Relaxed structures: W3MoTe8

In W3MoTe8, one Te atom in 16 (site 8 of 8) was replaced by As, Sb or I. All runs used one cell of 24 atoms, in which the atoms and the lattice relaxed.

As substituting for Te (site 8 of 8) in W3MoTe8 (Pm), 1 in 16, relaxed in PBE+D3(BJ):
24
Lattice="0 -6.9592 0 6.2847 -3.4796 0.1166 0.2502 3.4796 13.3124" pbc="T T T"
W 0.362 -6.969 0.198
W 0.362 -3.47 0.198
Te 4.126 -6.954 1.583
Te 4.126 -3.485 1.583
Te 0.971 -5.219 2.184
Te 0.977 -1.74 2.199
Te 4.503 -5.219 4.768
Te 4.456 -1.74 4.863
Te 1.368 -3.493 5.419
Te 1.368 0.013 5.419
W 3.81 -6.882 6.783
W 3.81 -3.557 6.783
Mo 6.067 -5.219 7.008
Mo 6.063 -1.74 7.043
As 2.196 -5.219 7.944
Te 2.249 -1.74 8.233
Te 5.384 -6.952 8.977
Te 5.384 -3.486 8.977
Te 2.24 -3.502 11.313
Te 2.24 0.023 11.313
Te 5.361 -5.219 12.076
Te 5.355 -1.74 12.064
W 2.836 -1.74 13.302
W 2.848 1.74 13.329

Sb substituting for Te (site 8 of 8) in W3MoTe8 (Pm), 1 in 16, relaxed in PBE+D3(BJ):
24
Lattice="0 -6.9762 0 6.3158 -3.4881 0.1885 0.4034 3.4881 13.3058" pbc="T T T"
W 0.443 -6.98 0.206
W 0.443 -3.484 0.206
Te 4.211 -6.974 1.626
Te 4.211 -3.49 1.626
Te 1.039 -5.232 2.199
Te 1.042 -1.744 2.206
Te 4.527 -5.232 4.816
Te 4.502 -1.744 4.826
Te 1.395 -3.508 5.434
Te 1.395 0.019 5.434
W 3.849 -6.96 6.78
W 3.849 -3.504 6.78
Mo 6.087 -5.232 7.049
Mo 6.052 -1.744 7.062
Sb 2.178 -5.232 8.226
Te 2.221 -1.744 8.24
Te 5.397 -6.972 9
Te 5.397 -3.492 9
Te 2.499 -3.501 11.344
Te 2.499 0.013 11.344
Te 5.64 -5.232 12.129
Te 5.635 -1.744 12.124
W 3.094 -1.744 13.339
W 3.096 1.744 13.347

I substituting for Te (site 8 of 8) in W3MoTe8 (Pm), 1 in 16, relaxed in PBE+D3(BJ):
24
Lattice="0 -6.988 0 6.2612 -3.494 0.0277 0.0616 3.494 13.7258" pbc="T T T"
W 2.484 -5.241 0.014
W 2.48 -1.747 0.032
W 0.252 -6.987 0.236
W 0.252 -3.495 0.236
Te 4.028 -6.985 1.587
Te 4.028 -3.497 1.587
Te 0.896 -5.241 2.219
Te 0.864 -1.747 2.222
Te 4.549 -1.747 4.797
Te 4.334 -5.241 5.009
Te 1.345 -3.423 5.475
Te 1.345 -0.071 5.475
W 3.796 -7.196 6.861
W 3.796 -3.286 6.861
Mo 6.088 -1.747 7.037
Mo 5.986 -5.241 7.122
I 2.333 -5.241 8.338
Te 2.205 -1.747 8.495
Te 5.39 -7.027 9.053
Te 5.39 -3.455 9.053
Te 1.934 -3.5 11.766
Te 1.934 0.006 11.766
Te 5.023 -5.241 12.415
Te 5.029 -1.747 12.419
